Crystal record: IrCu2Ni (P3m1)

This crystal was built from IrCo2Ni (P3m1; itself made from Co by substitution) by replacing Co by Cu.

Structure relaxed by PBE in the program VASP. Relaxed separately: the machine-learned potential MACE-MPA-0.

Computing times, on virtual CPUs of a shared server
Method | k-points | One run
PBE (VASP) | 17×17×3 | 3.5 min on 16 CPUs
MACE-MPA-0 | n/a | under 1 s on 1 CPU
One run is the wall time to compute the 8-atom cell from scratch, at fixed geometry with those k-points, plus any analysis of its bands, orbitals and charges, which differs between methods.

The density of states is a broadened average over interpolated bands, and can be 20% or more from the value at the Fermi level itself. The spins were started parallel, and another order may lie lower.

The crystal is trigonal (P3m1). Its primitive cell in extended XYZ format, in Å:
8
Lattice="2.2821 0 -1.3176 -2.2821 0 -1.3176 0 16.8592 0" pbc="T T T"
Cu -0.761 5.161 -1.318
Cu 0.761 7.226 -1.318
Cu 0.761 11.653 -1.318
Cu -0.761 13.714 -1.318
Ni -0.761 1.174 -1.318
Ni 0.761 3.135 -1.318
Ir -0.761 9.439 -1.318
Ir 0.761 15.935 -1.318

Property | PBE | MACE-MPA-0
Formation energy (eV/atom) | 0.083 | 0.083
Spin moment per atom (μB) | 0.19 | n/a
Volume per atom (Å³) | 12.67 | 12.57
Bulk modulus (GPa) | n/a | 194
Density of states at E_F (states/eV per atom) | 1.10 | n/a

It has no band gap in PBE, and the states at the Fermi level are mainly Ni d and Ir d.

At 0 K, MACE-MPA-0 finds no imaginary vibration at the zone centre. In PBE it is unstable against its elements.